Relaxed structures: SO2

A uniaxial stress strained SO2 along [100]. Positive strain is tensile. The atoms and the rest of the lattice relaxed, so that the only stress is the imposed one.

SO2 (Aea2), -0.8% uniaxial strain along [100], relaxed in HSE06+D3 (VASP) (doubtful: two programs disagree under rev-vdW-DF2):
{"group": "Aea2", "cell": {"a": 6.05, "b": 5.964, "c": 6.295}, "sites": [["O", "8b", 0.1388, 0.3529, 0.382], ["S", "4a", 0, 0, 0.9999]]}

SO2 (Aea2), -0.8% uniaxial strain along [100], relaxed in rev-vdW-DF2 (VASP) (doubtful: two programs disagree under rev-vdW-DF2):
{"group": "Aea2", "cell": {"a": 5.889, "b": 5.802, "c": 6.045}, "sites": [["O", "8b", 0.1429, 0.3448, 0.3789], ["S", "4a", 0, 0, 0.0062]]}

SO2 (Aea2), -0.8% uniaxial strain along [100], relaxed in r2SCAN+D3(BJ) (VASP) (doubtful: two programs disagree under rev-vdW-DF2):
{"group": "Aea2", "cell": {"a": 5.804, "b": 5.794, "c": 6.003}, "sites": [["O", "8b", 0.1445, 0.3467, 0.3792], ["S", "4a", 0, 0, 0.0056]]}

SO2 (Aea2), +0.8% uniaxial strain along [100], relaxed in HSE06+D3 (VASP) (doubtful: two programs disagree under rev-vdW-DF2):
{"group": "Aea2", "cell": {"a": 6.148, "b": 5.939, "c": 6.264}, "sites": [["O", "8b", 0.135, 0.3508, 0.3819], ["S", "4a", 0, 0, 0.0003]]}

SO2 (Aea2), +0.8% uniaxial strain along [100], relaxed in rev-vdW-DF2 (VASP) (doubtful: two programs disagree under rev-vdW-DF2):
{"group": "Aea2", "cell": {"a": 5.984, "b": 5.77, "c": 6.022}, "sites": [["O", "8b", 0.1409, 0.3441, 0.3788], ["S", "4a", 0, 0, 0.0064]]}

SO2 (Aea2), +0.8% uniaxial strain along [100], relaxed in r2SCAN+D3(BJ) (VASP) (doubtful: two programs disagree under rev-vdW-DF2):
{"group": "Aea2", "cell": {"a": 5.898, "b": 5.763, "c": 5.976}, "sites": [["O", "8b", 0.1427, 0.3463, 0.379], ["S", "4a", 0, 0, 0.0059]]}

SO2 (Aea2), +1.6% uniaxial strain along [100], relaxed in HSE06+D3 (VASP) (doubtful: two programs disagree under rev-vdW-DF2):
{"group": "Aea2", "cell": {"a": 6.197, "b": 5.922, "c": 6.252}, "sites": [["O", "8b", 0.1342, 0.3506, 0.3818], ["S", "4a", 0, 0, 0.0004]]}

SO2 (Aea2), +1.6% uniaxial strain along [100], relaxed in rev-vdW-DF2 (VASP) (doubtful: two programs disagree under rev-vdW-DF2):
{"group": "Aea2", "cell": {"a": 6.032, "b": 5.755, "c": 6.012}, "sites": [["O", "8b", 0.1401, 0.3439, 0.3787], ["S", "4a", 0, 0, 0.0065]]}

SO2 (Aea2), +1.6% uniaxial strain along [100], relaxed in r2SCAN+D3(BJ) (VASP) (doubtful: two programs disagree under rev-vdW-DF2):
{"group": "Aea2", "cell": {"a": 5.944, "b": 5.749, "c": 5.964}, "sites": [["O", "8b", 0.142, 0.3463, 0.379], ["S", "4a", 0, 0, 0.0061]]}

SO2 (Aea2), +1.6% uniaxial strain along [100], other dimensions held, relaxed in HSE06+D3 (VASP):
{"group": "Aea2", "cell": {"a": 6.197, "b": 5.954, "c": 6.275}, "sites": [["O", "8b", 0.1342, 0.3513, 0.382], ["S", "4a", 0, 0, 0.0001]]}

SO2 (Aea2), +1.6% uniaxial strain along [100], other dimensions held, relaxed in rev-vdW-DF2 (VASP):
{"group": "Aea2", "cell": {"a": 6.032, "b": 5.786, "c": 6.034}, "sites": [["O", "8b", 0.14, 0.3446, 0.3789], ["S", "4a", 0, 0, 0.0062]]}

SO2 (Aea2), +1.6% uniaxial strain along [100], other dimensions held, relaxed in r2SCAN+D3(BJ) (VASP):
{"group": "Aea2", "cell": {"a": 5.944, "b": 5.779, "c": 5.989}, "sites": [["O", "8b", 0.1417, 0.3468, 0.3792], ["S", "4a", 0, 0, 0.0057]]}
